Relaxed structures: Ga2Al6N7P

One point defect at a time was put into Ga2Al6N7P: N vacancy (site 6 of 7); Al vacancy (site 5 of 6); Al-on-Ga antisite (next to 4 N). The perfect cell has 48 atoms. Its lattice was held, and the atoms relaxed.

Ga2Al6N7P (P3m1), relaxed in PBEsol:
{"group": "P3m1", "cell": {"a": 3.188, "c": 21.009}, "sites": [["Al", "1a", 0, 0, 0.131], ["Al", "1a", 0, 0, 0.3648], ["Al", "1a", 0, 0, 0.5987], ["Al", "1b", "1/3", "2/3", 0.014], ["Al", "1b", "1/3", "2/3", 0.2479], ["Al", "1b", "1/3", "2/3", 0.4817], ["Ga", "1a", 0, 0, 0.8938], ["Ga", "1b", "1/3", "2/3", 0.7711], ["N", "1a", 0, 0, 0.2217], ["N", "1a", 0, 0, 0.4556], ["N", "1a", 0, 0, 0.9878], ["N", "1b", "1/3", "2/3", 0.1047], ["N", "1b", "1/3", "2/3", 0.3387], ["N", "1b", "1/3", "2/3", 0.5727], ["N", "1b", "1/3", "2/3", 0.8639], ["P", "1a", 0, 0, 0.7118]]}

A neutral N vacancy (site 6 of 7) in Ga2Al6N7P (P3m1), 48-atom cell, relaxed in r2SCAN:
{"group": "P31m", "cell": {"a": 5.535, "c": 20.902}, "sites": [["Al", "1a", 0, 0, 0.1277], ["Al", "1a", 0, 0, 0.3648], ["Al", "1a", 0, 0, 0.597], ["Al", "2b", "1/3", "2/3", 0.1345], ["Al", "2b", "1/3", "2/3", 0.3641], ["Al", "2b", "1/3", "2/3", 0.596], ["Al", "3c", 0, 0.6669, 0.4803], ["Al", "3c", 0, 0.6691, 0.2484], ["Al", "3c", 0, 0.6727, 0.0174], ["Ga", "1a", 0, 0, 0.8969], ["Ga", "2b", "1/3", "2/3", 0.8925], ["Ga", "3c", 0, 0.6629, 0.7694], ["N", "1a", 0, 0, 0.2213], ["N", "1a", 0, 0, 0.4557], ["N", "2b", "1/3", "2/3", 0.2248], ["N", "2b", "1/3", "2/3", 0.4556], ["N", "2b", "1/3", "2/3", 0.988], ["N", "3c", 0, 0.6569, 0.1083], ["N", "3c", 0, 0.6616, 0.8606], ["N", "3c", 0, 0.6673, 0.5717], ["N", "3c", 0, 0.6678, 0.3397], ["P", "1a", 0, 0, 0.7117], ["P", "2b", "1/3", "2/3", 0.7093]]}

A neutral N vacancy (site 6 of 7) in Ga2Al6N7P (P3m1), 48-atom cell, relaxed in PBEsol:
{"group": "P31m", "cell": {"a": 5.522, "c": 21.009}, "sites": [["Al", "1a", 0, 0, 0.1289], ["Al", "1a", 0, 0, 0.3646], ["Al", "1a", 0, 0, 0.5972], ["Al", "2b", "1/3", "2/3", 0.1336], ["Al", "2b", "1/3", "2/3", 0.3641], ["Al", "2b", "1/3", "2/3", 0.5961], ["Al", "3c", 0, 0.6671, 0.4804], ["Al", "3c", 0, 0.6684, 0.2482], ["Al", "3c", 0, 0.6738, 0.0166], ["Ga", "1a", 0, 0, 0.8978], ["Ga", "2b", "1/3", "2/3", 0.8934], ["Ga", "3c", 0, 0.6628, 0.7706], ["N", "1a", 0, 0, 0.2215], ["N", "1a", 0, 0, 0.4554], ["N", "2b", "1/3", "2/3", 0.224], ["N", "2b", "1/3", "2/3", 0.4554], ["N", "2b", "1/3", "2/3", 0.9878], ["N", "3c", 0, 0.66, 0.1076], ["N", "3c", 0, 0.6636, 0.8617], ["N", "3c", 0, 0.6674, 0.3393], ["N", "3c", 0, 0.6675, 0.5715], ["P", "1a", 0, 0, 0.7117], ["P", "2b", "1/3", "2/3", 0.7091]]}

A neutral Al vacancy (site 5 of 6) in Ga2Al6N7P (P3m1), 48-atom cell, relaxed in r2SCAN:
{"group": "P31m", "cell": {"a": 5.535, "c": 20.902}, "sites": [["Al", "1a", 0, 0, 0.1322], ["Al", "1a", 0, 0, 0.3659], ["Al", "2b", "1/3", "2/3", 0.1324], ["Al", "2b", "1/3", "2/3", 0.3673], ["Al", "2b", "1/3", "2/3", 0.6066], ["Al", "3c", 0, 0.6651, 0.015], ["Al", "3c", 0, 0.6661, 0.2495], ["Al", "3c", 0, 0.6718, 0.484], ["Ga", "1a", 0, 0, 0.8971], ["Ga", "2b", "1/3", "2/3", 0.8927], ["Ga", "3c", 0, 0.7305, 0.7701], ["N", "1a", 0, 0, 0.2241], ["N", "1a", 0, 0, 0.4565], ["N", "1a", 0, 0, 0.991], ["N", "2b", "1/3", "2/3", 0.2239], ["N", "2b", "1/3", "2/3", 0.4596], ["N", "2b", "1/3", "2/3", 0.989], ["N", "3c", 0, 0.6656, 0.3412], ["N", "3c", 0, 0.6662, 0.1067], ["N", "3c", 0, 0.6693, 0.8652], ["N", "3c", 0, 0.6888, 0.5763], ["P", "1a", 0, 0, 0.6109], ["P", "2b", "1/3", "2/3", 0.7183]]}

A neutral Al vacancy (site 5 of 6) in Ga2Al6N7P (P3m1), 48-atom cell, relaxed in PBEsol:
{"group": "P31m", "cell": {"a": 5.522, "c": 21.009}, "sites": [["Al", "1a", 0, 0, 0.1322], ["Al", "1a", 0, 0, 0.3661], ["Al", "2b", "1/3", "2/3", 0.1324], ["Al", "2b", "1/3", "2/3", 0.3676], ["Al", "2b", "1/3", "2/3", 0.6065], ["Al", "3c", 0, 0.665, 0.0148], ["Al", "3c", 0, 0.666, 0.2497], ["Al", "3c", 0, 0.672, 0.4845], ["Ga", "1a", 0, 0, 0.897], ["Ga", "2b", "1/3", "2/3", 0.8926], ["Ga", "3c", 0, 0.7302, 0.7703], ["N", "1a", 0, 0, 0.2239], ["N", "1a", 0, 0, 0.4566], ["N", "1a", 0, 0, 0.9905], ["N", "2b", "1/3", "2/3", 0.2237], ["N", "2b", "1/3", "2/3", 0.4598], ["N", "2b", "1/3", "2/3", 0.9884], ["N", "3c", 0, 0.6655, 0.3412], ["N", "3c", 0, 0.6662, 0.1063], ["N", "3c", 0, 0.6694, 0.8647], ["N", "3c", 0, 0.6907, 0.5767], ["P", "1a", 0, 0, 0.6117], ["P", "2b", "1/3", "2/3", 0.7181]]}

A neutral Al-on-Ga antisite (next to 4 N) in Ga2Al6N7P (P3m1), 48-atom cell, relaxed in r2SCAN:
{"group": "P31m", "cell": {"a": 5.535, "c": 20.902}, "sites": [["Al", "1a", 0, 0, 0.1305], ["Al", "1a", 0, 0, 0.3651], ["Al", "1a", 0, 0, 0.5993], ["Al", "1a", 0, 0, 0.8931], ["Al", "2b", "1/3", "2/3", 0.13], ["Al", "2b", "1/3", "2/3", 0.3651], ["Al", "2b", "1/3", "2/3", 0.6004], ["Al", "3c", 0, 0.6662, 0.4826], ["Al", "3c", 0, 0.6666, 0.2476], ["Al", "3c", 0, 0.6676, 0.0126], ["Ga", "2b", "1/3", "2/3", 0.8925], ["Ga", "3c", 0, 0.6699, 0.7707], ["N", "1a", 0, 0, 0.2215], ["N", "1a", 0, 0, 0.4564], ["N", "1a", 0, 0, 0.9847], ["N", "2b", "1/3", "2/3", 0.2213], ["N", "2b", "1/3", "2/3", 0.4562], ["N", "2b", "1/3", "2/3", 0.9871], ["N", "3c", 0, 0.666, 0.5739], ["N", "3c", 0, 0.6667, 0.3388], ["N", "3c", 0, 0.6674, 0.1038], ["N", "3c", 0, 0.6755, 0.8643], ["P", "1a", 0, 0, 0.7119], ["P", "2b", "1/3", "2/3", 0.7145]]}

A neutral Al-on-Ga antisite (next to 4 N) in Ga2Al6N7P (P3m1), 48-atom cell, relaxed in PBEsol:
{"group": "P31m", "cell": {"a": 5.522, "c": 21.009}, "sites": [["Al", "1a", 0, 0, 0.1308], ["Al", "1a", 0, 0, 0.3648], ["Al", "1a", 0, 0, 0.5985], ["Al", "1a", 0, 0, 0.894], ["Al", "2b", "1/3", "2/3", 0.1303], ["Al", "2b", "1/3", "2/3", 0.3648], ["Al", "2b", "1/3", "2/3", 0.5995], ["Al", "3c", 0, 0.6663, 0.482], ["Al", "3c", 0, 0.6666, 0.2476], ["Al", "3c", 0, 0.6677, 0.0132], ["Ga", "2b", "1/3", "2/3", 0.8936], ["Ga", "3c", 0, 0.6695, 0.772], ["N", "1a", 0, 0, 0.2215], ["N", "1a", 0, 0, 0.4558], ["N", "1a", 0, 0, 0.9852], ["N", "2b", "1/3", "2/3", 0.2212], ["N", "2b", "1/3", "2/3", 0.4556], ["N", "2b", "1/3", "2/3", 0.9876], ["N", "3c", 0, 0.6661, 0.573], ["N", "3c", 0, 0.6666, 0.3385], ["N", "3c", 0, 0.6674, 0.1041], ["N", "3c", 0, 0.6747, 0.8651], ["P", "1a", 0, 0, 0.7112], ["P", "2b", "1/3", "2/3", 0.7132]]}
